Relaxed structures: LiNbO2

In LiNbO2, one Nb atom in 8 was replaced by Co, Pd or Re. All runs used one cell of 32 atoms, in which the atoms and the lattice relaxed.

Co substituting for Nb in LiNbO2 (P63/mmc), 1 in 8, spin-polarized, relaxed in r2SCAN:
{"group": "P-6m2", "cell": {"a": 5.792, "c": 10.389}, "sites": [["Co", "1a", 0, 0, 0], ["Li", "2h", "1/3", "2/3", 0.2512], ["Li", "6n", 0.328, 0.164, 0.2478], ["Nb", "1f", "2/3", "1/3", 0.5], ["Nb", "3j", 0.0064, 0.5032, 0], ["Nb", "3k", 0.1667, 0.3334, 0.5], ["O", "2g", 0, 0, 0.3722], ["O", "2i", "2/3", "1/3", 0.1258], ["O", "6n", 0.0001, 0.5001, 0.3725], ["O", "6n", 0.1691, 0.3382, 0.1247]]}

Co substituting for Nb in LiNbO2 (P63/mmc), 1 in 8, spin-polarized, relaxed in PBEsol:
{"group": "P-6m2", "cell": {"a": 5.769, "c": 10.35}, "sites": [["Co", "1a", 0, 0, 0], ["Li", "2h", "1/3", "2/3", 0.2515], ["Li", "6n", 0.3279, 0.164, 0.2476], ["Nb", "1f", "2/3", "1/3", 0.5], ["Nb", "3j", 0.006, 0.503, 0], ["Nb", "3k", 0.1667, 0.3334, 0.5], ["O", "2g", 0, 0, 0.3724], ["O", "2i", "2/3", "1/3", 0.1254], ["O", "6n", 0, 0.5, 0.3727], ["O", "6n", 0.1695, 0.3391, 0.1246]]}

Co substituting for Nb in LiNbO2 (P63/mmc), 1 in 8, spin-polarized, relaxed in r2SCAN+rVV10:
{"group": "P-6m2", "cell": {"a": 5.779, "c": 10.335}, "sites": [["Co", "1a", 0, 0, 0], ["Li", "2h", "1/3", "2/3", 0.2511], ["Li", "6n", 0.3279, 0.1639, 0.2478], ["Nb", "1f", "2/3", "1/3", 0.5], ["Nb", "3j", 0.0063, 0.5031, 0], ["Nb", "3k", 0.1667, 0.3334, 0.5], ["O", "2g", 0, 0, 0.3716], ["O", "2i", "2/3", "1/3", 0.1264], ["O", "6n", 0.0001, 0.5, 0.3718], ["O", "6n", 0.169, 0.3379, 0.1253]]}

Co substituting for Nb in LiNbO2 (P63/mmc), 1 in 8, spin-polarized, relaxed in HSE06:
{"group": "P-6m2", "cell": {"a": 5.772, "c": 10.373}, "sites": [["Co", "1a", 0, 0, 0], ["Li", "2h", "1/3", "2/3", 0.2511], ["Li", "6n", 0.3282, 0.1641, 0.2481], ["Nb", "1f", "2/3", "1/3", 0.5], ["Nb", "3j", 0.0078, 0.5039, 0], ["Nb", "3k", 0.1667, 0.3334, 0.5], ["O", "2g", 0, 0, 0.3733], ["O", "2i", "2/3", "1/3", 0.1245], ["O", "6n", 0, 0.5, 0.3736], ["O", "6n", 0.1703, 0.3405, 0.1242]]}

Pd substituting for Nb in LiNbO2 (P63/mmc), 1 in 8, spin-polarized, relaxed in r2SCAN:
{"group": "P3m1", "cell": {"a": 5.85, "c": 10.426}, "sites": [["Li", "1b", "1/3", "2/3", 0.5043], ["Li", "1b", "1/3", "2/3", 0.9974], ["Li", "3d", 0.3215, 0.1608, 0.4976], ["Li", "3d", 0.3405, 0.1702, 0.9995], ["Nb", "1c", "2/3", "1/3", 0.7513], ["Nb", "3d", 0.0147, 0.5074, 0.2564], ["Nb", "3d", 0.1666, 0.3333, 0.7522], ["O", "1a", 0, 0, 0.6253], ["O", "1a", 0, 0, 0.8801], ["O", "1c", "2/3", "1/3", 0.132], ["O", "1c", "2/3", "1/3", 0.3769], ["O", "3d", 0.1802, 0.3604, 0.3828], ["O", "3d", 0.1868, 0.3736, 0.1246], ["O", "3d", 0.5001, 0.0002, 0.6267], ["O", "3d", 0.5008, 0.0017, 0.8787], ["Pd", "1a", 0, 0, 0.2101]]}

Pd substituting for Nb in LiNbO2 (P63/mmc), 1 in 8, spin-polarized, relaxed in PBEsol (doubtful):
{"group": "P3m1", "cell": {"a": 5.824, "c": 10.39}, "sites": [["Li", "1b", "1/3", "2/3", 0.5039], ["Li", "1b", "1/3", "2/3", 0.9965], ["Li", "3d", 0.3209, 0.1604, 0.4976], ["Li", "3d", 0.3407, 0.1703, 0.9991], ["Nb", "1c", "2/3", "1/3", 0.7513], ["Nb", "3d", 0.0124, 0.5062, 0.2569], ["Nb", "3d", 0.1666, 0.3333, 0.7522], ["O", "1a", 0, 0, 0.6257], ["O", "1a", 0, 0, 0.8798], ["O", "1c", "2/3", "1/3", 0.1322], ["O", "1c", "2/3", "1/3", 0.3778], ["O", "3d", 0.1798, 0.3596, 0.3827], ["O", "3d", 0.187, 0.374, 0.1254], ["O", "3d", 0.5001, 0.0002, 0.6269], ["O", "3d", 0.5008, 0.0015, 0.8786], ["Pd", "1a", 0, 0, 0.2073]]}

Pd substituting for Nb in LiNbO2 (P63/mmc), 1 in 8, spin-polarized, relaxed in r2SCAN+rVV10:
{"group": "P3m1", "cell": {"a": 5.835, "c": 10.371}, "sites": [["Li", "1b", "1/3", "2/3", 0.5046], ["Li", "1b", "1/3", "2/3", 0.9969], ["Li", "3d", 0.3215, 0.1607, 0.4976], ["Li", "3d", 0.3401, 0.17, 0.9999], ["Nb", "1c", "2/3", "1/3", 0.7512], ["Nb", "3d", 0.0144, 0.5072, 0.2563], ["Nb", "3d", 0.1666, 0.3332, 0.7522], ["O", "1a", 0, 0, 0.6247], ["O", "1a", 0, 0, 0.8809], ["O", "1c", "2/3", "1/3", 0.1313], ["O", "1c", "2/3", "1/3", 0.3777], ["O", "3d", 0.1799, 0.3598, 0.3834], ["O", "3d", 0.1866, 0.3732, 0.1237], ["O", "3d", 0.5001, 0.0002, 0.626], ["O", "3d", 0.5008, 0.0016, 0.8793], ["Pd", "1a", 0, 0, 0.2105]]}

Re substituting for Nb in LiNbO2 (P63/mmc), 1 in 8, spin-polarized, relaxed in r2SCAN:
{"group": "P-6m2", "cell": {"a": 5.771, "c": 10.514}, "sites": [["Li", "2h", "1/3", "2/3", 0.2533], ["Li", "6n", 0.3321, 0.1661, 0.2508], ["Nb", "1f", "2/3", "1/3", 0.5], ["Nb", "3j", 0.5006, 0.0013, 0], ["Nb", "3k", 0.1666, 0.3332, 0.5], ["O", "2g", 0, 0, 0.374], ["O", "2i", "2/3", "1/3", 0.1279], ["O", "6n", 0.0002, 0.5001, 0.3735], ["O", "6n", 0.1636, 0.3271, 0.1297], ["Re", "1a", 0, 0, 0]]}

Re substituting for Nb in LiNbO2 (P63/mmc), 1 in 8, spin-polarized, relaxed in PBEsol:
{"group": "P-6m2", "cell": {"a": 5.742, "c": 10.491}, "sites": [["Li", "2h", "1/3", "2/3", 0.254], ["Li", "6n", 0.3329, 0.1665, 0.2512], ["Nb", "1f", "2/3", "1/3", 0.5], ["Nb", "3j", 0.5001, 0.0003, 0], ["Nb", "3k", 0.1666, 0.3332, 0.5], ["O", "2g", 0, 0, 0.3743], ["O", "2i", "2/3", "1/3", 0.1278], ["O", "6n", 0.0002, 0.5001, 0.3737], ["O", "6n", 0.1631, 0.3261, 0.1299], ["Re", "1a", 0, 0, 0]]}

Re substituting for Nb in LiNbO2 (P63/mmc), 1 in 8, spin-polarized, relaxed in r2SCAN+rVV10:
{"group": "P-6m2", "cell": {"a": 5.757, "c": 10.458}, "sites": [["Li", "2h", "1/3", "2/3", 0.2531], ["Li", "6n", 0.3323, 0.1662, 0.251], ["Nb", "1f", "2/3", "1/3", 0.5], ["Nb", "3j", 0.5006, 0.0013, 0], ["Nb", "3k", 0.1666, 0.3332, 0.5], ["O", "2g", 0, 0, 0.3733], ["O", "2i", "2/3", "1/3", 0.1286], ["O", "6n", 0.0002, 0.5001, 0.3727], ["O", "6n", 0.1635, 0.3271, 0.1304], ["Re", "1a", 0, 0, 0]]}

Re substituting for Nb in LiNbO2 (P63/mmc), 1 in 8, spin-polarized, relaxed in HSE06:
{"group": "P-6m2", "cell": {"a": 5.748, "c": 10.489}, "sites": [["Li", "2h", "1/3", "2/3", 0.2534], ["Li", "6n", 0.332, 0.166, 0.2507], ["Nb", "1f", "2/3", "1/3", 0.5], ["Nb", "3j", 0.5005, 0.001, 0], ["Nb", "3k", 0.1666, 0.3332, 0.5], ["O", "2g", 0, 0, 0.3749], ["O", "2i", "2/3", "1/3", 0.127], ["O", "6n", 0.0002, 0.5001, 0.3744], ["O", "6n", 0.164, 0.3279, 0.1288], ["Re", "1a", 0, 0, 0]]}
